Relaxed structures: ZrSnGeSiO8

The amount of N in ZrSnGeSiO8 was varied, by putting it in place of one O atom (next to 2 Ge and 1 Sn) in cells of 24 and 12 atoms. In each cell the atoms and the lattice relaxed.

ZrSnGeSiO8 (Pm), relaxed in r2SCAN (VASP):
{"group": "Pm", "cell": {"a": 4.525, "b": 3.025, "c": 9.212, "beta": 90.58}, "sites": [["Ge", "1b", 0.5039, 0.5, 0.7674], ["O", "1a", 0.2648, 0, 0.125], ["O", "1a", 0.3257, 0, 0.6739], ["O", "1a", 0.6985, 0, 0.341], ["O", "1a", 0.712, 0, 0.8582], ["O", "1b", 0.1905, 0.5, 0.9001], ["O", "1b", 0.1993, 0.5, 0.4096], ["O", "1b", 0.7868, 0.5, 0.6181], ["O", "1b", 0.8232, 0.5, 0.0723], ["Si", "1a", 0.0007, 0, 0.987], ["Sn", "1a", 0.9983, 0, 0.5157], ["Zr", "1b", 0.496, 0.5, 0.2319]]}

N substituting for O (next to 2 Ge and 1 Sn) in ZrSnGeSiO8 (Pm), 6.25% N, spin-polarized, relaxed in r2SCAN (VASP):
24
Lattice="-4.5451 3.0308 0.0206 4.5451 3.0308 -0.0206 0.041 -3.0308 -9.2471" pbc="T T T"
O -0.76 -1.491 -8.564
O -0.76 1.491 -8.564
O -3.316 0 -8.072
O 1.256 0 -8.096
Zr -2.26 1.51 -7.096
Zr 2.285 1.52 -7.117
O -1.355 0 -6.082
O -1.355 3.031 -6.1
O -3.63 1.519 -5.47
O 0.916 1.512 -5.49
Sn 0.038 0 -4.479
Sn -0.022 3.031 -4.515
O 3.576 1.531 -3.569
O -0.969 1.5 -3.549
O -3.042 3.031 -2.991
N 1.473 3.031 -3.016
Ge 2.307 1.506 -2.15
Ge -2.238 1.525 -2.13
O -1.282 3.031 -1.314
O 3.272 3.031 -1.302
O 0.878 1.516 -0.909
O 0.878 4.546 -0.909
Si 0.016 0 -0.121
Si 0.001 3.031 -0.09

N substituting for O (next to 2 Ge and 1 Sn) in ZrSnGeSiO8 (Pm), 6.25% N, spin-polarized, relaxed in PBEsol (Quantum ESPRESSO):
24
Lattice="-4.5499 3.0281 0.0221 4.5499 3.0281 -0.0221 0.0441 -3.0281 -9.2554" pbc="T T T"
O -0.761 -1.504 -8.567
O -0.761 1.504 -8.567
O -3.303 0 -8.077
O 1.255 0 -8.087
Zr -2.255 1.51 -7.101
Zr 2.295 1.518 -7.123
O -1.356 0 -6.101
O -1.352 3.028 -6.114
O -3.624 1.52 -5.48
O 0.926 1.508 -5.502
Sn 0.04 0 -4.488
Sn -0.008 3.028 -4.521
O -0.971 1.5 -3.562
O 3.579 1.528 -3.585
O -3.05 3.028 -2.986
N 1.479 3.028 -3.018
Ge 2.305 1.508 -2.153
Ge -2.245 1.52 -2.131
O -1.294 3.028 -1.306
O 3.277 3.028 -1.309
O 0.872 1.527 -0.904
O 0.872 4.529 -0.904
Si 0.003 0 -0.103
Si 0.01 3.028 -0.096

N substituting for O (next to 2 Ge and 1 Sn) in ZrSnGeSiO8 (Pm), 12.5% N, spin-polarized, relaxed in r2SCAN (VASP):
12
Lattice="0 -3.0384 0 -4.5605 0 0.0181 0.0359 0 -9.2799" pbc="T T T"
O -0.762 -1.519 -8.585
O -3.315 0 -8.1
Zr -2.272 -1.519 -7.125
O -1.377 0 -6.114
O -3.662 -1.519 -5.519
Sn 0 0 -4.534
O -0.994 -1.519 -3.586
N -3.076 0 -2.995
Ge -2.238 -1.519 -2.129
O -1.253 0 -1.296
O -3.668 -1.519 -0.876
Si -4.548 0 -0.074

N substituting for O (next to 2 Ge and 1 Sn) in ZrSnGeSiO8 (Pm), 12.5% N, spin-polarized, relaxed in PBEsol (Quantum ESPRESSO):
12
Lattice="0 -3.0364 0 -4.5638 0 0.0214 0.0427 0 -9.2876" pbc="T T T"
O -0.759 -1.518 -8.586
O -3.305 0 -8.098
Zr -2.263 -1.518 -7.127
O -1.371 0 -6.13
O -3.653 -1.518 -5.528
Sn 0.014 0 -4.538
O -0.997 -1.518 -3.601
N -3.076 0 -2.991
Ge -2.246 -1.518 -2.13
O -1.259 0 -1.293
O -3.678 -1.518 -0.868
Si -4.554 0 -0.064
